Relaxed structures: MnVSe3

One point defect at a time was put into MnVSe3: Mn vacancy; Se vacancy (next to 3 V); Se vacancy (next to 3 Mn and 1 V). The perfect cell has 30 atoms. Its lattice was held, and the atoms relaxed.

MnVSe3 (Pm), spin-polarized, relaxed in r2SCAN+rVV10:
{"group": "Pm", "cell": {"a": 6.745, "b": 3.492, "c": 9.083, "beta": 108.49}, "sites": [["Mn", "1a", 0.1947, 0, 0.509], ["Mn", "1b", 0.8052, 0.5, 0.4911], ["Se", "1a", 0.5538, 0, 0.3356], ["Se", "1a", 0.7382, 0, 0.9913], ["Se", "1a", 0.9595, 0, 0.6849], ["Se", "1b", 0.0405, 0.5, 0.3152], ["Se", "1b", 0.2618, 0.5, 0.0087], ["Se", "1b", 0.4462, 0.5, 0.6643], ["V", "1a", 0.3555, 0, 0.8494], ["V", "1b", 0.6445, 0.5, 0.1506]]}

MnVSe3 (started in Pm), spin-polarized, relaxed in rVV10:
{"group": "P2_1/m", "cell": {"a": 6.858, "b": 3.453, "c": 9.154, "beta": 110.99}, "sites": [["Mn", "2e", 0.3245, 0.75, 0.9778], ["Se", "2e", 0.0585, 0.25, 0.833], ["Se", "2e", 0.247, 0.25, 0.4928], ["Se", "2e", 0.4515, 0.25, 0.1826], ["V", "2e", 0.1377, 0.75, 0.6442]]}

A neutral Mn vacancy in MnVSe3 (Pm), 30-atom cell, spin-polarized, relaxed in r2SCAN+rVV10 (doubtful):
29
Lattice="-6.7418 -3.4921 0.2133 4.1357 0 8.4882 -6.7418 6.9842 0.2133" pbc="T T T"
Se -4.979 0.901 0.202
Se -4.981 4.335 0.192
V -2.762 0.9 1.444
V -9.675 4.374 1.488
V -9.522 0.838 1.656
Se -0.629 0.944 2.805
Se -3.881 -0.892 3.018
Se -7.414 0.793 3.049
Se -3.942 2.604 2.988
Se -7.358 4.362 2.962
Se -10.639 2.645 3.233
Mn -0.005 -0.858 4.333
Mn -2.586 0.901 4.316
Mn -2.632 4.334 4.346
Mn -6.76 2.605 4.553
Mn -9.37 4.372 4.615
Se 1.291 0.845 5.684
Se -5.452 0.9 5.889
Se -1.998 2.615 5.947
Se -5.458 4.362 5.865
Se -2.004 -0.832 5.971
Se -8.748 2.59 6.19
V 0.209 2.624 7.126
V 0.334 -0.692 7.337
V -6.403 2.441 7.539
Se -4.363 -0.869 8.702
Se -4.302 2.627 8.735
Se -4.297 6.102 8.731
Se -7.577 4.368 8.788

A neutral Mn vacancy in MnVSe3 (Pm), 30-atom cell, spin-polarized, relaxed in rVV10 (doubtful):
29
Lattice="-6.8485 -3.4525 0.356 4.0171 0 8.3496 -6.8485 6.9051 0.356" pbc="T T T"
Se -5.127 0.902 0.321
Se -5.125 4.278 0.316
V -2.878 0.919 1.446
V -9.822 4.316 1.69
V -9.724 0.809 1.804
Se -0.641 0.911 2.787
Se -3.979 -0.877 3.068
Se -4.026 2.585 3.054
Se -7.452 4.313 3.133
Se -7.502 0.81 3.153
Se -10.822 2.608 3.423
Mn -2.56 0.894 4.214
Mn -2.571 4.285 4.224
Mn -0.289 -0.83 4.459
Mn -9.421 4.319 4.642
Mn -7.146 2.555 4.822
Se 1.124 0.836 5.658
Se -2.125 2.588 5.883
Se -2.246 -0.824 5.959
Se -5.723 0.89 6.014
Se -5.744 4.314 5.971
Se -9.097 2.556 6.321
V 0.106 2.59 7.235
V 0.125 -0.697 7.309
V -6.717 2.422 7.663
Se -4.51 -0.863 8.725
Se -4.538 2.594 8.779
Se -4.542 6.037 8.785
Se -7.93 4.316 8.932

A neutral Se vacancy (next to 3 V) in MnVSe3 (Pm), 30-atom cell, spin-polarized, relaxed in r2SCAN+rVV10:
29
Lattice="-6.7418 -3.4921 0.2133 4.1357 0 8.4882 -6.7418 6.9842 0.2133" pbc="T T T"
Se -4.906 0.868 0.168
Se -4.902 4.371 0.164
Se -11.769 4.367 0.398
V -2.928 0.586 1.563
V -9.533 4.361 1.641
V -9.678 1.155 1.806
Se -0.634 0.905 2.685
Se -7.362 0.846 2.894
Se -3.827 2.607 2.872
Se -7.325 4.36 2.934
Se -4.003 -0.955 3.053
Se -10.75 2.711 3.287
Mn 0.042 -0.839 4.337
Mn -2.62 0.846 4.324
Mn -2.622 4.373 4.34
Mn -6.689 2.591 4.542
Mn -6.778 -0.874 4.584
Mn -9.281 4.379 4.577
Se 1.308 0.933 5.736
Se -5.432 0.824 5.915
Se -5.33 4.361 5.885
Se -1.985 -0.877 5.99
Se -2.137 2.601 5.994
Se -8.697 2.638 6.18
V -0.01 2.617 7.114
V 0.265 -1.002 7.274
V -6.484 2.766 7.515
Se 2.447 -0.83 8.521
Se -4.307 2.566 8.737

A neutral Se vacancy (next to 3 V) in MnVSe3 (Pm), 30-atom cell, spin-polarized, relaxed in rVV10:
29
Lattice="-6.8485 -3.4525 0.356 4.0171 0 8.3496 -6.8485 6.9051 0.356" pbc="T T T"
Se -5.163 -2.591 0.318
Se -5.075 0.871 0.313
Se -5.071 4.313 0.313
V -2.956 0.6 1.562
V -9.755 4.314 1.769
V -9.799 1.124 1.918
Se -0.62 0.897 2.692
Se -3.867 2.589 2.926
Se -7.448 0.829 3.041
Se -4.057 -0.924 3.096
Se -7.415 4.315 3.102
Se -10.899 2.65 3.458
Mn -2.565 0.822 4.227
Mn -2.551 4.351 4.218
Mn -0.24 -0.842 4.466
Mn -9.367 4.321 4.622
Mn -7.129 -0.865 4.813
Mn -7.069 2.569 4.809
Se 1.165 0.906 5.674
Se -2.324 2.59 5.935
Se -2.237 -0.867 5.985
Se -5.674 0.821 6.012
Se -5.653 4.313 5.998
Se -9.064 2.593 6.322
V -0.134 2.593 7.1
V 0.086 -0.925 7.315
V -6.759 2.653 7.671
Se 2.339 -0.825 8.403
Se -4.506 2.548 8.759

A neutral Se vacancy (next to 3 Mn and 1 V) in MnVSe3 (Pm), 30-atom cell, spin-polarized, relaxed in r2SCAN+rVV10 (doubtful):
29
Lattice="-6.7418 -3.4921 0.2133 4.1357 0 8.4882 -6.7418 6.9842 0.2133" pbc="T T T"
Se -1.629 -0.854 0.166
Se -5.08 4.321 0.215
Se -8.548 2.623 0.299
V -2.899 1.029 1.349
V -9.563 0.719 1.627
V -9.713 4.368 1.602
Se -0.599 0.927 2.719
Se -7.377 0.863 2.963
Se -4.024 2.648 2.975
Se -7.472 4.355 3.026
Se -3.909 -0.824 3.082
Se -10.735 2.554 3.166
Mn -6.287 6.123 4.243
Mn -2.604 0.943 4.279
Mn -2.664 4.347 4.391
Mn -6.722 -0.862 4.596
Mn -6.814 2.603 4.635
Mn -9.509 4.302 4.579
Se 1.354 0.859 5.675
Se -5.359 0.882 5.924
Se -5.496 4.387 5.925
Se -1.995 2.566 6.009
Se -8.778 2.623 6.257
V 0.231 2.75 7.275
V 0.57 -0.847 7.404
V -6.548 2.434 7.566
Se -0.845 -2.521 8.58
Se -0.824 0.812 8.577
Se -4.276 -0.877 8.666

A neutral Se vacancy (next to 3 Mn and 1 V) in MnVSe3 (Pm), 30-atom cell, spin-polarized, relaxed in rVV10 (doubtful):
29
Lattice="-6.8485 -3.4525 0.356 4.0171 0 8.3496 -6.8485 6.9051 0.356" pbc="T T T"
Se -5.196 4.308 0.326
Se -8.497 6.039 0.507
V -2.897 0.971 1.418
V -9.791 0.846 1.742
V -9.772 4.225 1.792
Se -0.522 0.94 2.671
Se -4.007 2.601 3.042
Se -7.452 0.87 3.126
Se -7.414 4.245 3.058
Se -3.895 -0.857 3.195
Se -10.881 2.565 3.397
Mn -2.473 0.902 4.17
Mn -0.27 -0.85 4.307
Mn -2.601 4.314 4.275
Mn -9.368 4.265 4.544
Mn -7.14 -0.832 4.853
Mn -7.167 2.557 4.875
Se 1.049 0.807 5.642
Se -5.665 0.865 6.001
Se -2.268 2.532 5.993
Se -5.816 4.374 5.994
Se -9.14 2.635 6.364
V 0.048 2.678 7.285
V 0.279 -0.853 7.433
V -6.808 2.49 7.64
Se -1.08 -2.534 8.595
Se -1.075 0.816 8.612
Se -4.534 -0.833 8.712
Se -4.564 2.566 8.741
